Relaxed structures: LaCuSb2O7Cl

Hydrostatic pressure was applied to LaCuSb2O7Cl. The atoms and the lattice relaxed at each pressure.

LaCuSb2O7Cl (P4/mmm), at 3 GPa, spin-polarized, relaxed in r2SCAN (VASP):
{"group": "P4/mmm", "cell": {"a": 3.841, "c": 11.736}, "sites": [["Cl", "1b", 0, 0, 0.5], ["Cu", "1d", 0.5, 0.5, 0.5], ["La", "1a", 0, 0, 0], ["O", "1c", 0.5, 0.5, 0], ["O", "2h", 0.5, 0.5, 0.3457], ["O", "4i", 0, 0.5, 0.1487], ["Sb", "2h", 0.5, 0.5, 0.1916]]}

LaCuSb2O7Cl (P4/mmm), at 3 GPa, spin-polarized, relaxed in PBEsol (VASP):
{"group": "P4/mmm", "cell": {"a": 3.844, "c": 11.739}, "sites": [["Cl", "1b", 0, 0, 0.5], ["Cu", "1d", 0.5, 0.5, 0.5], ["La", "1a", 0, 0, 0], ["O", "1c", 0.5, 0.5, 0], ["O", "2h", 0.5, 0.5, 0.3467], ["O", "4i", 0, 0.5, 0.1465], ["Sb", "2h", 0.5, 0.5, 0.1913]]}

LaCuSb2O7Cl (P4/mmm), at 6 GPa, spin-polarized, relaxed in r2SCAN (VASP):
{"group": "P4/mmm", "cell": {"a": 3.807, "c": 11.72}, "sites": [["Cl", "1b", 0, 0, 0.5], ["Cu", "1d", 0.5, 0.5, 0.5], ["La", "1a", 0, 0, 0], ["O", "1c", 0.5, 0.5, 0], ["O", "2h", 0.5, 0.5, 0.3465], ["O", "4i", 0, 0.5, 0.1492], ["Sb", "2h", 0.5, 0.5, 0.1926]]}

LaCuSb2O7Cl (P4/mmm), at 6 GPa, spin-polarized, relaxed in PBEsol (VASP):
{"group": "P4/mmm", "cell": {"a": 3.807, "c": 11.726}, "sites": [["Cl", "1b", 0, 0, 0.5], ["Cu", "1d", 0.5, 0.5, 0.5], ["La", "1a", 0, 0, 0], ["O", "1c", 0.5, 0.5, 0], ["O", "2h", 0.5, 0.5, 0.3475], ["O", "4i", 0, 0.5, 0.147], ["Sb", "2h", 0.5, 0.5, 0.1925]]}

LaCuSb2O7Cl (P4/mmm), at 12 GPa, spin-polarized, relaxed in r2SCAN (VASP):
{"group": "P4/mmm", "cell": {"a": 3.746, "c": 11.699}, "sites": [["Cl", "1b", 0, 0, 0.5], ["Cu", "1d", 0.5, 0.5, 0.5], ["La", "1a", 0, 0, 0], ["O", "1c", 0.5, 0.5, 0], ["O", "2h", 0.5, 0.5, 0.3478], ["O", "4i", 0, 0.5, 0.1499], ["Sb", "2h", 0.5, 0.5, 0.1947]]}

LaCuSb2O7Cl (P4/mmm), at 12 GPa, spin-polarized, relaxed in PBEsol (VASP):
{"group": "P4/mmm", "cell": {"a": 3.741, "c": 11.707}, "sites": [["Cl", "1b", 0, 0, 0.5], ["Cu", "1d", 0.5, 0.5, 0.5], ["La", "1a", 0, 0, 0], ["O", "1c", 0.5, 0.5, 0], ["O", "2h", 0.5, 0.5, 0.349], ["O", "4i", 0, 0.5, 0.1478], ["Sb", "2h", 0.5, 0.5, 0.1949]]}
